Relaxed structures from a DFT study of Pd on Al's site in AlN (P63mc)

They can include metastable forms and reference structures, such as a clean host or a free molecule. Learned potentials proposed many of the starting structures, and made any amorphous part.

A periodic cell (Al31N32Pd, charge -1, atomic moments summing to 1.7 μB), relaxed in r2SCAN:
64
Lattice="7.7677 2.6908 -4.9791 -1.5535 8.0724 -4.9791 7.7677 2.6908 4.9791" pbc="T T T"
N 4.658 9.875 -8.054
N 7.773 9.857 -8.046
Al 3.11 8.974 -7.457
Al 6.21 8.977 -7.459
N 4.647 6.286 -5.562
N 7.727 6.517 -5.634
N 3.159 8.972 -5.564
N 6.2 9.004 -5.568
N 9.339 8.986 -5.567
N 10.872 11.64 -5.566
Al 4.623 4.494 -4.967
Pd 7.825 4.466 -5.001
Al 3.096 7.18 -4.982
Al 6.184 7.207 -4.966
Al 9.312 7.188 -4.973
Al 4.669 9.881 -4.965
Al 7.771 9.856 -4.981
Al 10.874 9.868 -4.966
Al 12.419 12.559 -4.972
N 1.558 4.484 -3.077
N 4.647 4.49 -3.064
N 10.882 4.481 -3.068
N 3.103 7.178 -3.08
N 6.201 7.184 -3.064
N 9.311 7.171 -3.075
N 12.404 7.19 -3.088
N 7.767 9.841 -3.095
N 4.661 9.863 -3.076
N 10.867 9.87 -3.067
N 13.955 9.879 -3.09
N 7.765 4.484 -2.841
Al -0.015 3.609 -2.495
Al 3.099 3.581 -2.482
Al 6.198 3.589 -2.463
Al 9.33 3.579 -2.465
Al 1.557 6.272 -2.48
Al 4.654 6.281 -2.484
Al 7.757 6.289 -2.464
Al 10.865 6.275 -2.48
Al 3.113 8.969 -2.48
Al 6.214 8.978 -2.482
Al 9.318 8.962 -2.478
Al 12.421 8.972 -2.479
N 1.83 0.729 -0.672
N 13.774 6.198 -0.651
N 3.097 3.582 -0.583
N 6.187 3.594 -0.554
N 9.336 3.579 -0.559
N 4.651 6.282 -0.589
N 7.751 6.295 -0.556
N 10.842 6.27 -0.589
N 9.345 8.919 -0.585
N 6.213 8.975 -0.584
Al 3.15 1.779 0.007
Al 4.64 4.493 0.004
Al 7.764 4.485 -0.009
Al 10.885 4.484 -0.001
Al 6.197 7.185 0.003
Al 9.314 7.157 0.013
Al 7.799 9.829 0.008
N 7.772 4.483 1.918
N 10.894 4.495 1.886
Al 6.192 3.59 2.485
Al 9.355 3.564 2.48

A periodic cell (Al31N32Pd, charge +1, atomic moments summing to 1.6 μB), relaxed in r2SCAN:
64
Lattice="7.7677 2.6908 -4.9791 -1.5535 8.0724 -4.9791 7.7677 2.6908 4.9791" pbc="T T T"
N 4.659 9.861 -8.047
N 7.769 9.857 -8.043
Al 3.108 8.963 -7.459
Al 6.212 8.97 -7.456
N 4.66 6.278 -5.562
N 7.765 6.476 -5.59
N 3.129 8.968 -5.564
N 6.208 8.99 -5.565
N 9.329 8.987 -5.566
N 10.863 11.643 -5.566
Pd 7.767 4.484 -5.062
Al 3.103 7.177 -4.974
Al 9.364 7.217 -4.951
Al 4.665 9.874 -4.978
Al 7.768 9.861 -4.98
Al 10.874 9.866 -4.965
Al 12.414 12.499 -4.951
Al 4.598 4.503 -4.95
Al 6.166 7.219 -4.95
N 1.555 4.486 -3.081
N 4.649 4.489 -3.063
N 10.883 4.487 -3.064
N 3.106 7.175 -3.079
N 6.204 7.182 -3.063
N 9.324 7.178 -3.067
N 12.418 7.18 -3.082
N 4.659 9.863 -3.081
N 7.769 9.858 -3.081
N 10.874 9.866 -3.069
N 13.972 9.872 -3.082
N 7.767 4.484 -3.039
Al -0.005 3.63 -2.511
Al 3.099 3.584 -2.482
Al 6.173 3.567 -2.48
Al 9.361 3.564 -2.476
Al 1.564 6.277 -2.482
Al 4.652 6.283 -2.476
Al 7.764 6.323 -2.48
Al 10.873 6.279 -2.477
Al 3.113 8.96 -2.482
Al 6.213 8.977 -2.483
Al 9.327 8.971 -2.48
Al 12.425 8.97 -2.484
N 1.723 0.799 -0.609
N 3.107 3.587 -0.582
N 6.218 3.6 -0.581
N 9.312 3.592 -0.578
N 13.809 6.181 -0.611
N 4.654 6.282 -0.582
N 7.759 6.268 -0.581
N 10.853 6.272 -0.585
N 9.332 8.949 -0.586
N 6.214 8.968 -0.583
Al 3.167 1.811 0.03
Al 4.656 4.497 -0.001
Al 7.766 4.485 0.031
Al 10.878 4.485 -0.001
Al 6.201 7.172 -0.001
Al 9.316 7.167 0.002
Al 7.782 9.805 0.029
N 10.882 4.487 1.898
N 7.765 4.485 1.989
Al 6.175 3.569 2.468
Al 9.357 3.566 2.465

A periodic cell (Al31N32Pd, charge +3), relaxed in r2SCAN:
64
Lattice="7.7677 2.6908 -4.9791 -1.5535 8.0724 -4.9791 7.7677 2.6908 4.9791" pbc="T T T"
N 4.659 9.86 -8.039
N 7.766 9.862 -8.044
Al 6.215 8.965 -7.453
N 4.659 6.279 -5.562
N 7.776 6.364 -5.591
N 3.101 8.963 -5.565
N 6.216 8.969 -5.561
N 9.313 8.973 -5.567
N 10.867 11.663 -5.566
Pd 7.753 4.491 -5.043
Al 3.1 7.178 -4.962
Al 4.66 9.861 -4.98
Al 7.763 9.86 -4.972
Al 10.88 9.862 -4.96
Al 4.584 4.529 -4.933
Al 6.137 7.218 -4.931
Al 9.403 7.222 -4.927
Al 12.429 12.461 -4.928
N 1.558 4.488 -3.079
N 4.655 4.489 -3.065
N 7.765 4.486 -3.057
N 10.877 4.487 -3.065
N 3.107 7.176 -3.07
N 6.208 7.177 -3.063
N 9.325 7.178 -3.059
N 12.423 7.177 -3.074
N 4.66 9.86 -3.079
N 7.766 9.862 -3.07
N 10.874 9.867 -3.073
N 13.977 9.87 -3.073
Al 9.386 3.55 -2.457
Al 3.102 3.587 -2.482
Al 6.146 3.55 -2.46
Al 1.565 6.278 -2.487
Al 4.651 6.283 -2.468
Al 10.88 6.279 -2.475
Al 7.765 6.355 -2.459
Al 3.113 8.961 -2.486
Al 6.212 8.974 -2.481
Al 9.329 8.981 -2.482
Al 12.422 8.972 -2.487
Al 10.867 11.647 -2.482
N 1.606 0.866 -0.61
N 3.11 3.59 -0.583
N 6.219 3.589 -0.58
N 9.317 3.589 -0.577
N 13.913 6.228 -0.612
N 4.656 6.28 -0.577
N 7.768 6.272 -0.58
N 10.875 6.275 -0.582
N 6.213 8.963 -0.582
N 9.322 8.976 -0.586
Al 3.181 1.84 0.046
Al 4.66 4.5 0
Al 7.768 4.484 0.007
Al 10.877 4.49 0.007
Al 6.2 7.166 0.002
Al 9.325 7.178 0
Al 7.763 9.778 0.046
N 7.764 4.487 1.937
N 10.876 4.488 1.909
Al 6.194 3.574 2.399
Al 9.336 3.578 2.401
Al 7.768 6.303 2.4

A periodic cell (Al31N32Pd, charge -3), relaxed in r2SCAN:
64
Lattice="7.7677 2.6908 -4.9791 -1.5535 8.0724 -4.9791 7.7677 2.6908 4.9791" pbc="T T T"
N 7.784 9.841 -8.033
N 4.647 9.858 -8.037
Al 3.094 8.975 -7.437
Al 6.211 8.969 -7.446
N 7.75 6.542 -5.717
N 4.642 6.289 -5.555
N 6.194 8.995 -5.558
N 3.121 8.968 -5.545
N 9.36 8.96 -5.548
N 10.899 11.628 -5.548
Al 4.687 4.478 -4.976
Al 9.282 7.124 -4.964
Al -0.011 7.213 -4.971
Al 3.092 7.183 -4.966
Al 6.231 7.156 -4.976
Al 7.785 9.83 -4.975
Al 4.649 9.861 -4.956
Al 10.877 9.862 -4.957
Al 12.445 12.608 -4.969
Pd 7.821 4.527 -4.587
N 1.575 4.486 -3.09
N 4.643 4.485 -3.062
N 3.108 7.173 -3.063
N 6.202 7.191 -3.061
N 9.325 7.192 -3.052
N 12.397 7.201 -3.086
N 4.669 9.847 -3.081
N 7.763 9.835 -3.095
N 10.863 9.873 -3.055
N 13.94 9.881 -3.095
N 10.904 4.48 -3.048
Al 3.097 3.582 -2.478
Al 6.195 3.577 -2.453
Al 9.337 3.575 -2.461
Al 1.56 6.253 -2.459
Al 4.667 6.274 -2.483
Al 7.765 6.28 -2.475
Al 10.873 6.279 -2.465
Al 3.13 8.971 -2.459
Al 6.215 8.979 -2.477
Al 9.31 8.977 -2.459
Al 12.42 8.974 -2.471
N 7.764 4.468 -2.412
N 1.777 0.763 -0.737
N 13.768 6.169 -0.713
N 3.097 3.585 -0.585
N 4.658 6.278 -0.588
N 10.846 6.279 -0.579
N 6.211 8.98 -0.583
N 9.331 8.954 -0.568
N 9.41 3.535 -0.531
N 6.124 3.551 -0.526
N 7.754 6.366 -0.537
Al 7.766 4.481 -0.2
Al 3.059 1.785 0.013
Al 4.627 4.484 0.016
Al 10.912 4.484 0.005
Al 6.199 7.201 0.008
Al 9.319 7.183 0.014
N 7.763 4.486 1.805
N 10.899 4.503 1.885
Al 9.312 3.591 2.45
Al 6.22 3.599 2.47
Al 7.759 6.271 2.453

A periodic cell (Al31N32Pd, charge -2, atomic moments summing to 0.8 μB), relaxed in r2SCAN:
64
Lattice="7.7677 2.6908 -4.9791 -1.5535 8.0724 -4.9791 7.7677 2.6908 4.9791" pbc="T T T"
N 4.657 9.875 -8.048
N 7.779 9.851 -8.041
Al 6.213 8.972 -7.452
Al 3.106 8.974 -7.447
N 7.751 6.49 -5.7
N 4.644 6.287 -5.558
N 3.139 8.965 -5.554
N 6.205 8.988 -5.559
N 9.348 8.968 -5.558
N 10.888 11.638 -5.557
Al 4.674 4.486 -4.97
Al 0.015 7.192 -4.979
Al 3.098 7.18 -4.973
Al 6.22 7.16 -4.971
Al 9.3 7.155 -4.981
Al 7.781 9.837 -4.96
Al 4.66 9.86 -4.957
Al 10.877 9.864 -4.963
Al 12.434 12.586 -4.979
Pd 7.646 4.577 -4.677
N 1.572 4.488 -3.082
N 4.643 4.484 -3.056
N 10.892 4.479 -3.06
N 3.107 7.175 -3.069
N 6.205 7.189 -3.056
N 9.31 7.17 -3.07
N 12.399 7.198 -3.087
N 4.666 9.85 -3.078
N 7.767 9.839 -3.08
N 10.864 9.87 -3.064
N 13.947 9.88 -3.09
Al 3.098 3.58 -2.474
N 7.791 4.463 -2.525
Al 1.559 6.263 -2.473
Al 4.663 6.276 -2.482
Al 10.871 6.275 -2.474
Al 3.123 8.971 -2.471
Al 6.215 8.98 -2.473
Al 9.314 8.965 -2.469
Al 12.42 8.974 -2.473
Al 6.192 3.586 -2.432
Al 9.362 3.561 -2.426
Al 7.755 6.291 -2.435
N 1.758 0.779 -0.682
N 13.795 6.192 -0.707
N 3.097 3.581 -0.578
N 4.658 6.279 -0.587
N 10.853 6.274 -0.582
N 9.34 8.942 -0.577
N 6.214 8.982 -0.578
N 9.396 3.543 -0.522
N 6.15 3.562 -0.525
N 7.757 6.343 -0.527
Al 7.775 4.478 -0.13
Al 3.1 1.773 0.002
Al 4.632 4.486 0.015
Al 10.905 4.486 0.02
Al 6.198 7.199 0.012
Al 9.326 7.177 0.019
N 7.771 4.482 1.831
N 10.898 4.498 1.899
Al 7.76 6.271 2.444
Al 6.218 3.599 2.453
Al 9.32 3.588 2.49

A periodic cell (Al31N32Pd, atomic moments summing to 2.4 μB), relaxed in r2SCAN:
64
Lattice="7.7677 2.6908 -4.9791 -1.5535 8.0724 -4.9791 7.7677 2.6908 4.9791" pbc="T T T"
N 4.658 9.869 -8.051
N 7.77 9.865 -8.049
Al 3.108 8.967 -7.462
Al 6.213 8.974 -7.46
N 4.662 6.277 -5.561
N 7.766 6.471 -5.63
N 3.128 8.965 -5.566
N 6.208 8.991 -5.568
N 9.333 8.985 -5.568
N 10.866 11.641 -5.568
Al 4.62 4.489 -4.965
Pd 7.766 4.485 -4.972
Al 3.106 7.175 -4.977
Al 6.19 7.207 -4.965
Al 9.342 7.203 -4.965
Al 4.662 9.867 -4.972
Al 7.77 9.859 -4.976
Al 10.876 9.865 -4.97
Al 12.414 12.524 -4.965
N 1.563 4.49 -3.083
N 4.656 4.485 -3.069
N 10.877 4.482 -3.069
N 3.109 7.174 -3.08
N 6.211 7.178 -3.069
N 9.317 7.176 -3.072
N 12.41 7.184 -3.084
N 4.66 9.854 -3.083
N 7.768 9.851 -3.085
N 10.873 9.867 -3.072
N 13.965 9.877 -3.084
N 7.764 4.486 -2.858
Al 3.103 3.585 -2.484
Al 6.189 3.575 -2.451
Al 9.343 3.575 -2.45
Al 1.56 6.277 -2.485
Al 4.66 6.278 -2.484
Al 7.765 6.306 -2.451
Al 10.869 6.277 -2.481
Al 3.111 8.963 -2.484
Al 6.214 8.974 -2.485
Al 9.323 8.969 -2.483
Al 12.426 8.97 -2.483
N 1.719 0.801 -0.652
N 13.813 6.183 -0.651
N 3.104 3.586 -0.584
N 6.196 3.586 -0.555
N 9.329 3.582 -0.555
N 4.657 6.28 -0.589
N 7.76 6.293 -0.556
N 10.851 6.272 -0.588
N 6.213 8.972 -0.585
N 9.335 8.952 -0.588
Al 3.144 1.798 0.014
Al 4.65 4.493 0.005
Al 7.763 4.486 -0.002
Al 10.881 4.485 0.004
Al 6.201 7.18 0.005
Al 9.32 7.173 0.008
Al 7.782 9.831 0.013
N 7.764 4.486 1.917
N 10.887 4.491 1.894
Al 6.193 3.579 2.458
Al 9.338 3.577 2.455
Al 7.764 6.3 2.458

A periodic cell (Al31N32Pd, charge +2, atomic moments summing to 0.8 μB), relaxed in r2SCAN:
64
Lattice="7.7677 2.6908 -4.9791 -1.5535 8.0724 -4.9791 7.7677 2.6908 4.9791" pbc="T T T"
N 4.662 9.867 -8.045
N 7.769 9.855 -8.042
Al 3.108 8.962 -7.461
Al 6.213 8.967 -7.455
N 4.648 6.285 -5.563
N 7.729 6.394 -5.584
N 3.127 8.969 -5.565
N 6.214 8.976 -5.561
N 9.316 8.971 -5.566
N 10.87 11.662 -5.566
Pd 7.792 4.467 -5.082
Al 3.097 7.181 -4.97
Al 4.667 9.87 -4.976
Al 7.765 9.861 -4.977
Al 10.875 9.865 -4.962
Al 4.583 4.53 -4.936
Al 6.136 7.217 -4.936
Al 9.372 7.206 -4.939
Al 12.426 12.497 -4.939
N 1.55 4.483 -3.074
N 4.647 4.492 -3.059
N 7.773 4.481 -3.063
N 10.885 4.488 -3.063
N 3.103 7.177 -3.074
N 6.2 7.183 -3.059
N 9.32 7.173 -3.066
N 12.417 7.182 -3.082
N 4.66 9.869 -3.074
N 7.769 9.857 -3.078
N 10.871 9.868 -3.072
N 13.971 9.872 -3.081
Al 3.097 3.581 -2.48
Al 6.162 3.566 -2.472
Al 9.374 3.557 -2.474
Al 1.563 6.275 -2.484
Al 4.646 6.286 -2.469
Al 7.76 6.333 -2.472
Al 10.876 6.28 -2.476
Al 3.115 8.962 -2.484
Al 6.214 8.98 -2.479
Al 9.328 8.972 -2.482
Al 12.42 8.973 -2.486
N 1.71 0.808 -0.606
N 3.103 3.583 -0.581
N 6.219 3.597 -0.58
N 9.314 3.591 -0.583
N 4.651 6.284 -0.58
N 7.761 6.269 -0.58
N 10.866 6.274 -0.583
N 13.857 6.253 -0.606
N 6.216 8.975 -0.58
N 9.331 8.951 -0.586
Al 3.188 1.819 0.041
Al 4.655 4.5 -0.002
Al 7.769 4.483 0.02
Al 10.877 4.489 0.002
Al 6.197 7.172 -0.002
Al 9.32 7.167 0.003
Al 7.786 9.784 0.041
N 10.883 4.487 1.9
N 7.772 4.481 1.969
Al 6.181 3.583 2.433
Al 9.36 3.565 2.438
Al 7.755 6.307 2.434

A periodic cell (Al31N32Pd, charge -2, atomic moments summing to 0.9 μB), relaxed in r2SCAN:
64
Lattice="7.7677 2.6908 -4.9791 -1.5535 8.0724 -4.9791 7.7677 2.6908 4.9791" pbc="T T T"
N 4.626 9.852 -8.05
N 7.749 9.828 -8.036
Al 6.176 8.958 -7.454
Al 3.078 8.958 -7.445
N 7.686 6.594 -5.663
N 4.613 6.269 -5.559
N 3.109 8.96 -5.552
N 6.156 9.003 -5.567
N 9.327 8.957 -5.556
N 10.853 11.605 -5.557
Al 9.277 7.13 -4.965
Al 3.061 7.164 -4.976
Al 6.149 7.199 -4.97
Al 7.749 9.822 -4.984
Al 10.849 9.843 -4.961
Al 4.625 9.868 -4.962
Al 12.398 12.559 -4.978
Pd 7.99 4.588 -4.929
N 1.536 4.462 -3.08
N 4.628 4.47 -3.071
N 10.866 4.459 -3.051
N 3.078 7.156 -3.075
N 6.176 7.164 -3.066
N 9.297 7.161 -3.06
N 12.38 7.174 -3.086
N 4.64 9.838 -3.08
N 7.738 9.811 -3.101
N 10.839 9.853 -3.059
N 13.918 9.863 -3.097
N 7.746 4.467 -2.768
Al 3.079 3.565 -2.485
Al 6.183 3.571 -2.471
Al 9.303 3.562 -2.463
Al 1.535 6.243 -2.466
Al 4.632 6.257 -2.488
Al 7.74 6.266 -2.467
Al 10.846 6.255 -2.47
Al 3.095 8.95 -2.47
Al 9.289 8.945 -2.469
Al 6.187 8.954 -2.48
Al 12.393 8.954 -2.475
N 1.813 0.66 -0.697
N 13.745 6.15 -0.665
N 3.09 3.573 -0.594
N 6.158 3.574 -0.555
N 10.816 6.248 -0.581
N 4.626 6.257 -0.59
N 6.184 8.943 -0.583
N 9.316 8.896 -0.577
N 9.325 3.547 -0.548
N 7.726 6.284 -0.549
Al 3.06 1.772 0.016
Al 4.62 4.471 0.009
Al 7.744 4.463 -0.029
Al 10.87 4.459 0.001
Al 9.292 7.136 0.015
Al 12.399 7.148 -0.001
Al 6.168 7.161 0
Al 7.758 9.801 0.016
N 7.745 4.467 1.904
N 10.865 4.475 1.888
Al 9.317 3.54 2.476
Al 6.174 3.568 2.515
Al 7.721 6.283 2.488

A periodic cell (Al31N32Pd, charge -2, atomic moments summing to 0.9 μB), relaxed in r2SCAN:
64
Lattice="7.7677 2.6908 -4.9791 -1.5535 8.0724 -4.9791 7.7677 2.6908 4.9791" pbc="T T T"
N 4.655 9.868 -8.051
N 7.776 9.853 -8.04
Al 3.106 8.977 -7.452
Al 6.209 8.976 -7.455
N 7.737 6.583 -5.665
N 4.641 6.288 -5.562
N 3.148 8.977 -5.559
N 6.19 9.014 -5.568
N 9.354 8.984 -5.562
N 10.877 11.623 -5.562
Al 0.007 7.161 -4.97
Al 3.088 7.185 -4.98
Al 6.198 7.201 -4.977
Al 9.301 7.164 -4.976
Al 7.777 9.844 -4.986
Al 4.66 9.884 -4.967
Al 10.876 9.864 -4.963
Al 12.424 12.577 -4.978
Pd 7.868 4.463 -4.914
N 1.565 4.484 -3.086
N 4.651 4.488 -3.07
N 10.89 4.481 -3.06
N 3.105 7.175 -3.079
N 6.205 7.181 -3.069
N 9.317 7.179 -3.07
N 12.4 7.195 -3.094
N 7.765 9.838 -3.1
N 4.665 9.855 -3.086
N 10.866 9.871 -3.061
N 13.948 9.881 -3.095
N 7.772 4.483 -2.762
Al -0.013 3.61 -2.486
Al 3.103 3.584 -2.488
Al 6.208 3.587 -2.47
Al 9.33 3.582 -2.463
Al 1.559 6.266 -2.473
Al 4.66 6.278 -2.491
Al 7.765 6.284 -2.469
Al 10.866 6.277 -2.476
Al 3.119 8.969 -2.473
Al 6.214 8.974 -2.487
Al 9.314 8.965 -2.473
Al 12.421 8.973 -2.478
N 1.852 0.716 -0.701
N 13.716 6.151 -0.685
N 3.107 3.591 -0.592
N 6.181 3.592 -0.554
N 4.654 6.28 -0.594
N 7.747 6.304 -0.553
N 10.828 6.273 -0.588
N 9.335 8.925 -0.581
N 6.21 8.966 -0.591
N 9.35 3.569 -0.549
Al 3.112 1.792 0.009
Al 4.642 4.493 0.002
Al 7.768 4.484 -0.031
Al 10.896 4.485 -0.006
Al 6.196 7.186 0.001
Al 9.308 7.163 0.011
Al 12.405 7.172 0
N 7.767 4.485 1.902
N 10.895 4.498 1.88
Al 6.19 3.586 2.497
Al 9.346 3.57 2.475

A periodic cell (Al31N32Pd, charge -3), relaxed in r2SCAN:
64
Lattice="7.7677 2.6908 -4.9791 -1.5535 8.0724 -4.9791 7.7677 2.6908 4.9791" pbc="T T T"
N 7.794 9.846 -8.02
N 4.651 9.876 -8.034
Al 3.094 8.995 -7.44
Al 6.216 8.99 -7.447
N 7.746 6.519 -5.668
N 6.195 9.015 -5.562
N 4.645 6.306 -5.549
N 3.129 8.992 -5.546
N 9.367 8.978 -5.55
N 10.909 11.649 -5.548
Al 4.669 4.494 -4.979
Al 9.285 7.149 -4.969
Al -0.022 7.246 -4.96
Al 3.091 7.207 -4.967
Al 6.229 7.191 -4.98
Al 4.653 9.883 -4.955
Al 7.788 9.856 -4.999
Al 10.881 9.885 -4.955
Al 12.46 12.636 -4.968
Pd 7.987 4.329 -4.614
N 1.576 4.499 -3.076
N 4.647 4.508 -3.067
N 3.114 7.191 -3.063
N 6.208 7.204 -3.067
N 9.321 7.208 -3.058
N 12.4 7.22 -3.081
N 7.765 9.843 -3.121
N 4.675 9.87 -3.08
N 10.867 9.891 -3.053
N 13.946 9.896 -3.077
N 10.922 4.504 -3.044
Al -0.005 3.593 -2.49
Al 3.105 3.597 -2.482
Al 9.312 3.614 -2.517
N 7.726 4.535 -2.455
Al 1.568 6.272 -2.458
Al 4.671 6.294 -2.482
Al 10.872 6.299 -2.468
Al 3.137 8.99 -2.457
Al 6.219 8.998 -2.483
Al 9.308 8.999 -2.46
Al 12.421 8.992 -2.464
Al 6.188 3.595 -2.448
Al 7.765 6.333 -2.439
N 1.845 0.754 -0.804
N 13.765 6.203 -0.702
N 3.103 3.607 -0.586
N 9.395 3.564 -0.562
N 4.661 6.297 -0.584
N 10.838 6.303 -0.583
N 6.214 8.987 -0.588
N 9.331 8.972 -0.565
N 6.13 3.573 -0.528
N 7.755 6.388 -0.522
Al 7.764 4.505 -0.191
Al 3.062 1.805 0.017
Al 4.632 4.504 0.021
Al 10.91 4.501 -0.019
Al 6.199 7.217 0.024
Al 9.318 7.207 0.027
N 7.767 4.507 1.809
N 10.908 4.526 1.86
Al 9.326 3.602 2.403
Al 6.225 3.619 2.48

A periodic cell (Al77N78Pd, charge -1, atomic moments summing to 1.7 μB), relaxed in r2SCAN:
156
Lattice="10.8748 2.6908 4.9791 6.2141 5.3816 -9.9581 -1.5535 8.0724 9.9581" pbc="T T T"
Al 7.781 6.272 -7.444
N 10.879 6.277 -5.554
N 4.639 6.269 -5.535
N 7.785 6.27 -5.533
Al 4.653 4.482 -4.965
Al 7.767 4.485 -4.964
Al 6.211 7.179 -5.002
Al 9.326 7.176 -4.965
Al 12.432 7.183 -4.972
N 4.662 4.481 -3.067
N 7.769 4.48 -3.065
N 6.213 7.176 -3.086
N 9.328 7.175 -3.065
N 12.429 7.177 -3.069
N 15.534 7.174 -3.065
N 7.771 9.864 -3.068
N 10.867 9.871 -3.067
N 13.968 9.872 -3.058
Al 3.104 3.582 -2.48
Al 6.213 3.585 -2.48
Al 4.662 6.278 -2.491
Al 7.765 6.28 -2.497
Al 10.879 6.276 -2.481
Al 13.984 6.279 -2.487
Al 6.214 8.968 -2.489
Al 9.321 8.969 -2.478
Al 12.422 8.973 -2.48
Al 15.522 8.97 -2.465
N 3.111 3.583 -0.58
N 6.219 3.588 -0.583
N 4.663 6.278 -0.587
N 7.765 6.28 -0.599
N 10.878 6.27 -0.582
N 13.981 6.276 -0.591
N 6.214 8.961 -0.584
N 9.33 8.953 -0.583
N 12.424 8.967 -0.581
N 7.801 11.602 -0.571
N 4.669 11.658 -0.579
N 10.883 11.652 -0.573
N 13.981 11.66 -0.571
Al 3.156 1.777 0.017
Al 1.553 4.495 0.012
Al 4.66 4.483 0.005
Al 7.766 4.491 -0.002
Al 10.882 4.481 0.023
Al 3.114 7.181 0.006
Al 6.214 7.171 0.005
Al 9.32 7.166 -0.002
Al 12.432 7.174 0.003
Al 7.779 9.837 0.013
Al 4.664 9.869 0.006
Al 10.873 9.858 0.015
Al 13.974 9.865 0.017
Al 6.252 12.523 0.018
Al 9.325 12.554 0.01
Al 12.43 12.557 0.015
N 3.123 1.794 1.922
N 1.552 4.488 1.914
N 4.655 4.49 1.906
N 7.755 4.497 1.885
N 10.885 4.478 1.929
N 3.108 7.179 1.905
N 6.206 7.177 1.905
N 9.305 7.177 1.883
N 12.438 7.178 1.892
N 4.659 9.868 1.907
N 7.763 9.859 1.913
N 10.87 9.858 1.916
N 13.978 9.868 1.915
N 6.22 12.546 1.922
N 9.323 12.555 1.915
N 12.426 12.554 1.914
N 15.531 12.558 1.916
N -0.001 1.795 2.132
Al 3.102 3.586 2.5
Al 6.213 3.597 2.506
Al 9.302 3.584 2.492
Al 1.555 6.278 2.495
Al 4.655 6.28 2.502
Al 7.763 6.28 2.496
Al 10.868 6.297 2.492
Al 3.108 8.97 2.496
Al 6.209 8.969 2.501
Al 9.313 8.96 2.509
Al 12.429 8.963 2.506
Al 4.66 11.665 2.5
Al 7.769 11.655 2.503
Al 10.873 11.655 2.501
Al 13.981 11.661 2.503
Al 12.438 14.35 2.51
Al 9.331 14.352 2.504
N 9.112 3.5 4.333
N 10.842 6.514 4.331
N -0.005 3.613 4.422
N 3.095 3.588 4.402
N 6.172 3.596 4.403
N 1.558 6.282 4.393
N 4.649 6.285 4.402
N 7.743 6.291 4.395
N 3.107 8.971 4.392
N 6.205 8.975 4.401
N 9.291 8.999 4.405
N 12.442 8.991 4.402
N 4.658 11.663 4.403
N 7.764 11.666 4.403
N 10.871 11.654 4.4
N 13.985 11.663 4.402
N 12.419 14.327 4.406
Al 1.549 4.491 4.994
Al 4.639 4.49 4.992
Al 7.736 4.498 4.999
Pd 10.925 4.464 4.957
Al 3.1 7.182 4.993
Al 6.202 7.181 4.991
Al 9.291 7.195 4.999
Al 1.556 9.868 4.979
Al 4.654 9.87 4.989
Al 7.754 9.879 4.993
Al 10.868 9.858 4.985
Al 12.424 12.547 4.99
Al 9.321 12.556 4.988
Al 13.978 15.243 4.993
N 0.004 7.152 6.863
N 3.105 7.178 6.894
N 6.207 7.179 6.892
N 9.306 7.183 6.899
N 1.572 9.874 6.863
N 4.664 9.867 6.885
N 7.763 9.872 6.892
N 10.873 9.864 6.888
N 9.322 12.555 6.887
N 12.426 12.552 6.89
Al 1.553 6.274 7.493
Al 4.658 6.28 7.487
Al 7.764 6.279 7.486
Al 10.866 6.291 7.493
Al 0.038 8.945 7.478
Al 3.11 8.974 7.492
Al 6.213 8.972 7.482
Al 9.317 8.97 7.476
Al 7.77 11.662 7.483
Al 10.874 11.656 7.477
N 0.282 8.804 9.295
N 3.175 8.969 9.387
N 6.232 8.967 9.379
N 9.322 8.972 9.371
N 7.773 11.663 9.381
N 10.875 11.657 9.375
Al 9.318 7.183 9.976
Al 4.693 9.871 9.979
Al 7.777 9.866 9.965
Al 10.877 9.859 9.959
N 4.674 9.872 11.88
N 7.772 9.857 11.854
Al 9.326 8.974 12.459
